Relaxed structures: IrAgCu6

One point defect at a time was put into IrAgCu6: Cu vacancy (next to 4 Ag and 8 Cu); Ag vacancy; Cu-on-Ag antisite. The perfect cell has 32 atoms. Its lattice was held, and the atoms relaxed.

A neutral Cu vacancy (next to 4 Ag and 8 Cu) in IrAgCu6 (P4/mmm), 32-atom cell, relaxed in r2SCAN:
{"group": "I4/mmm", "cell": {"a": 7.403, "c": 14.695}, "sites": [["Ag", "8h", 0.2405, 0.2405, 0.5], ["Cu", "2a", 0, 0, 0], ["Cu", "4c", 0, 0.5, 0], ["Cu", "4d", 0, 0.5, 0.25], ["Cu", "4e", 0, 0, 0.2491], ["Cu", "16n", 0, 0.2504, 0.1261], ["Cu", "16n", 0, 0.2527, 0.37], ["Ir", "8f", 0.25, 0.25, 0.25]]}

A neutral Cu vacancy (next to 4 Ag and 8 Cu) in IrAgCu6 (P4/mmm), 32-atom cell, relaxed in PBEsol:
{"group": "I4/mmm", "cell": {"a": 7.366, "c": 14.627}, "sites": [["Ag", "8h", 0.2408, 0.2408, 0], ["Cu", "2b", 0, 0, 0.5], ["Cu", "4c", 0, 0.5, 0], ["Cu", "4d", 0, 0.5, 0.25], ["Cu", "4e", 0, 0, 0.2511], ["Cu", "16n", 0, 0.2506, 0.3742], ["Cu", "16n", 0, 0.2519, 0.1296], ["Ir", "8f", 0.25, 0.25, 0.25]]}

A neutral Ag vacancy in IrAgCu6 (P4/mmm), 32-atom cell, relaxed in r2SCAN:
{"group": "I4/mmm", "cell": {"a": 7.403, "c": 14.695}, "sites": [["Ag", "2b", 0, 0, 0.5], ["Ag", "4c", 0, 0.5, 0], ["Cu", "8f", 0.25, 0.25, 0.25], ["Cu", "8h", 0.2398, 0.2398, 0], ["Cu", "16n", 0, 0.2437, 0.1257], ["Cu", "16n", 0, 0.2517, 0.3725], ["Ir", "4d", 0, 0.5, 0.25], ["Ir", "4e", 0, 0, 0.2506]]}

A neutral Ag vacancy in IrAgCu6 (P4/mmm), 32-atom cell, relaxed in PBEsol:
{"group": "I4/mmm", "cell": {"a": 7.366, "c": 14.627}, "sites": [["Ag", "2b", 0, 0, 0.5], ["Ag", "4c", 0, 0.5, 0], ["Cu", "8f", 0.25, 0.25, 0.25], ["Cu", "8h", 0.2405, 0.2405, 0], ["Cu", "16n", 0, 0.2437, 0.1254], ["Cu", "16n", 0, 0.2517, 0.3729], ["Ir", "4d", 0, 0.5, 0.25], ["Ir", "4e", 0, 0, 0.2507]]}

A neutral Cu-on-Ag antisite in IrAgCu6 (P4/mmm), 32-atom cell, relaxed in r2SCAN:
{"group": "I4/mmm", "cell": {"a": 7.403, "c": 14.695}, "sites": [["Ag", "2b", 0, 0, 0.5], ["Ag", "4c", 0, 0.5, 0], ["Cu", "2a", 0, 0, 0], ["Cu", "8f", 0.25, 0.25, 0.25], ["Cu", "8h", 0.2435, 0.2435, 0], ["Cu", "16n", 0, 0.2451, 0.1258], ["Cu", "16n", 0, 0.251, 0.3723], ["Ir", "4d", 0, 0.5, 0.25], ["Ir", "4e", 0, 0, 0.2508]]}

A neutral Cu-on-Ag antisite in IrAgCu6 (P4/mmm), 32-atom cell, relaxed in PBEsol:
{"group": "I4/mmm", "cell": {"a": 7.366, "c": 14.627}, "sites": [["Ag", "2b", 0, 0, 0.5], ["Ag", "4c", 0, 0.5, 0], ["Cu", "2a", 0, 0, 0], ["Cu", "8f", 0.25, 0.25, 0.25], ["Cu", "8h", 0.2441, 0.2441, 0], ["Cu", "16n", 0, 0.2453, 0.1256], ["Cu", "16n", 0, 0.2509, 0.3726], ["Ir", "4d", 0, 0.5, 0.25], ["Ir", "4e", 0, 0, 0.2507]]}
